Relaxed structures: Hf3Pd4

One point defect at a time was put into Hf3Pd4: Hf-on-Pd antisite (14-fold site); Hf-on-Pd antisite (12-fold site); O interstitial. The perfect cell has 28 atoms. Its lattice was held, and the atoms relaxed.

Hf3Pd4 (R-3), relaxed in r2SCAN:
{"group": "R-3", "cell": {"a": 12.406, "c": 5.548}, "sites": [["Hf", "18f", 0.0432, 0.2186, 0.2181], ["Pd", "3a", 0, 0, 0], ["Pd", "3b", 0, 0, 0.5], ["Pd", "18f", 0.0529, 0.2661, 0.7045]]}

A neutral Hf-on-Pd antisite (14-fold site) in Hf3Pd4 (R-3), 28-atom cell, relaxed in r2SCAN:
{"group": "R-3", "cell": {"a": 12.406, "c": 11.097}, "sites": [["Hf", "3a", 0, 0, 0], ["Hf", "18f", 0.0432, 0.8275, 0.6421], ["Hf", "18f", 0.0441, 0.8134, 0.1492], ["Pd", "3b", 0, 0, 0.5], ["Pd", "6c", 0, 0, 0.2375], ["Pd", "18f", 0.0491, 0.7956, 0.8985], ["Pd", "18f", 0.0519, 0.7846, 0.3981]]}

A neutral Hf-on-Pd antisite (14-fold site) in Hf3Pd4 (R-3), 28-atom cell, relaxed in PBEsol:
{"group": "R-3", "cell": {"a": 12.336, "c": 11.012}, "sites": [["Hf", "3a", 0, 0, 0], ["Hf", "18f", 0.0434, 0.8252, 0.6418], ["Hf", "18f", 0.0443, 0.8174, 0.1466], ["Pd", "3b", 0, 0, 0.5], ["Pd", "6c", 0, 0, 0.2448], ["Pd", "18f", 0.0501, 0.7926, 0.8977], ["Pd", "18f", 0.0514, 0.7867, 0.3976]]}

A neutral Hf-on-Pd antisite (12-fold site) in Hf3Pd4 (R-3), 28-atom cell, relaxed in r2SCAN:
28
Lattice="0 7.1626 3.6989 6.203 3.5813 -3.6989 -6.203 3.5813 -3.6989" pbc="T T T"
Pd 0.023 7.127 -4.52
Pd 1.001 9.859 -3.657
Pd -6.04 3.561 -3.612
Pd 2.072 4.995 -3.593
Pd -2.934 6.586 -3.476
Hf -0.815 4.832 -3.124
Hf -1.611 9.007 -3.118
Hf 2.358 7.65 -2.789
Hf -5.472 6.087 -2.663
Hf 1.602 12.228 -2.555
Hf 3.864 3.179 -2.48
Pd 4.237 5.943 -2.067
Pd -0.942 11.365 -2.111
Hf -3.536 4.08 -1.893
Pd 1.069 2.99 -1.721
Pd -0.18 7.16 -1.718
Pd -4.242 8.487 -1.681
Pd 3.206 10.14 -1.591
Hf -1.552 1.817 -1.273
Hf 5.391 8.457 -1.231
Hf -3.687 11.256 -1.205
Hf 1.635 5.34 -0.661
Hf -2.523 6.665 -0.589
Hf 0.803 9.508 -0.607
Pd -1.02 4.327 -0.325
Pd -1.971 9.434 -0.232
Pd 3.019 7.756 -0.136
Pd 0.044 7.136 0.993

A neutral Hf-on-Pd antisite (12-fold site) in Hf3Pd4 (R-3), 28-atom cell, relaxed in PBEsol:
28
Lattice="0 7.1223 3.6707 6.1681 3.5611 -3.6707 -6.1681 3.5611 -3.6707" pbc="T T T"
Pd 0.018 7.085 -4.495
Pd -6.035 3.538 -3.6
Pd 2.049 4.959 -3.556
Pd 0.986 9.81 -3.614
Pd -2.918 6.558 -3.453
Hf -0.816 4.795 -3.086
Hf -1.613 8.959 -3.088
Hf 2.354 7.611 -2.779
Hf -5.441 6.039 -2.633
Hf 3.835 3.148 -2.461
Hf 1.602 12.176 -2.542
Pd 4.212 5.897 -2.052
Pd -0.935 11.31 -2.088
Hf -3.522 4.061 -1.887
Pd 1.057 2.964 -1.701
Pd -0.172 7.129 -1.718
Pd -4.213 8.435 -1.67
Pd 3.205 10.091 -1.579
Hf -1.553 1.824 -1.251
Hf 5.37 8.395 -1.222
Hf -3.668 11.188 -1.188
Hf 1.628 5.319 -0.663
Hf -2.502 6.615 -0.591
Hf 0.804 9.464 -0.611
Pd -0.995 4.308 -0.308
Pd -1.95 9.364 -0.238
Pd 3.003 7.722 -0.133
Pd 0.043 7.1 0.98

A neutral O interstitial in Hf3Pd4 (R-3), 28-atom cell, relaxed in r2SCAN:
29
Lattice="0 7.1626 3.6989 6.203 3.5813 -3.6989 -6.203 3.5813 -3.6989" pbc="T T T"
Pd 0.026 7.178 -4.617
Pd 1.964 4.921 -3.454
Pd 0.946 10.007 -3.485
Pd -2.948 6.635 -3.448
Hf -0.791 4.891 -3.057
Hf 2.474 7.616 -3.088
Hf -1.64 9.071 -3.073
O 4.06 8.947 -2.819
Hf 3.804 3.142 -2.469
Hf -5.347 5.946 -2.472
Hf 1.617 12.454 -2.499
Pd -3.213 4.129 -2.079
Pd 4.272 5.827 -2.074
Pd -1.008 11.487 -2.067
Pd 0.034 7.278 -1.821
Pd 1.108 2.836 -1.644
Pd -4.28 8.499 -1.631
Pd 3.093 10.316 -1.477
Hf -1.568 1.805 -1.268
Hf 5.354 8.42 -1.236
Hf -3.685 11.254 -1.172
Hf 1.621 5.302 -0.659
Hf -2.432 6.719 -0.669
Hf 0.765 9.58 -0.593
Pd -0.851 4.126 -0.355
Pd 2.963 7.699 -0.191
Pd -1.98 9.426 -0.221
Pd -6.129 10.744 -0.012
Pd 0.264 7.321 0.941

A neutral O interstitial in Hf3Pd4 (R-3), 28-atom cell, relaxed in PBEsol:
29
Lattice="0 7.1223 3.6707 6.1681 3.5611 -3.6707 -6.1681 3.5611 -3.6707" pbc="T T T"
Pd 0.025 7.142 -4.581
Pd -6.082 3.568 -3.678
Pd 0.942 9.955 -3.456
Pd 1.955 4.886 -3.429
Pd -2.931 6.596 -3.422
Hf 2.448 7.577 -3.059
Hf -1.635 9.02 -3.056
Hf -0.781 4.859 -3.036
O 4.041 8.89 -2.794
Hf 3.789 3.124 -2.452
Hf -5.326 5.92 -2.453
Hf 1.617 12.386 -2.476
Pd -3.197 4.11 -2.063
Pd 4.24 5.798 -2.064
Pd -0.995 11.424 -2.056
Pd 0.022 7.225 -1.809
Pd 1.095 2.817 -1.631
Pd -4.248 8.454 -1.617
Pd 3.073 10.245 -1.469
Hf -1.561 1.784 -1.26
Hf 5.335 8.379 -1.224
Hf -3.658 11.198 -1.161
Hf -2.416 6.678 -0.661
Hf 1.61 5.275 -0.648
Hf 0.752 9.522 -0.593
Pd -0.853 4.105 -0.355
Pd 2.943 7.664 -0.187
Pd -1.97 9.374 -0.223
Pd 0.267 7.274 0.935
